Relaxed structures: GeBi2Se4

In a sheet of GeBi2Se4, every Se atom was replaced by S or Te. Each began in the structure of GeBi2Se4, and the atoms and the in-plane lattice relaxed within its symmetry.

A sheet of GeBi2Se4, relaxed in r2SCAN (VASP):
7
Lattice="4.072 0 0 -2.036 3.5265 0 0 0 23.5525" pbc="T T F"
Se 0 0 6.443
Bi 2.036 1.175 8.034
Se 0 2.351 10.017
Bi 0 0 11.996
Se 2.036 1.175 13.607
Ge 0 2.351 15.976
Se 0 0 17.191

A sheet of GeBi2Se4, relaxed in LDA (GPAW):
7
Lattice="3.9914 0 0 -1.9957 3.4567 0 0 0 23.5525" pbc="T T F"
Se 0 0 6.567
Bi 1.996 1.152 8.166
Se 0 2.304 10.122
Bi 0 0 12.069
Se 1.996 1.152 13.713
Ge 0 2.304 15.704
Se 0 0 16.923

A sheet of GeBi2S4, relaxed in r2SCAN (VASP):
7
Lattice="3.9356 0 0 -1.9678 3.4083 0 0 0 23.1539" pbc="T T F"
S 0 0 6.475
Bi 1.968 1.136 7.952
S 0 2.272 9.866
Bi 0 0 11.775
S 1.968 1.136 13.275
Ge 0 2.272 15.672
S 0 0 16.772

A sheet of GeBi2S4, relaxed in PBEsol (VASP):
7
Lattice="3.8998 0 0 -1.9499 3.3773 0 0 0 23.1539" pbc="T T F"
S 0 0 6.574
Bi 1.95 1.126 8.064
S 0 2.252 9.962
Bi 0 0 11.848
S 1.95 1.126 13.384
Ge 0 2.252 15.425
S 0 0 16.53

A sheet of GeBi2S4, held on the lattice of GeBi2Se4, relaxed in r2SCAN (VASP):
7
Lattice="4.0709 0 0 -2.0354 3.5255 0 0 0 23.5525" pbc="T T F"
S 0 0 6.891
Bi 2.035 1.175 8.292
S 0 2.35 10.156
Bi 0 0 12.005
S 2.035 1.175 13.427
Ge 0 2.35 15.74
S 0 0 16.755

A sheet of GeBi2S4, held on the lattice of GeBi2Se4, relaxed in PBEsol (VASP):
7
Lattice="4.0338 0 0 -2.0169 3.4933 0 0 0 23.5525" pbc="T T F"
S 0 0 6.974
Bi 2.017 1.164 8.388
S 0 2.329 10.232
Bi 0 0 12.055
S 2.017 1.164 13.506
Ge 0 2.329 15.543
S 0 0 16.568

A sheet of GeBi2S4, held on the lattice of GeBi2Se4, relaxed in LDA (GPAW):
7
Lattice="3.9936 0 0 -1.9968 3.4586 0 0 0 23.5525" pbc="T T F"
S 0 0 7.008
Bi 1.997 1.153 8.42
S 0 2.306 10.253
Bi 0 0 12.068
S 1.997 1.153 13.524
Ge 0 2.306 15.485
S 0 0 16.506
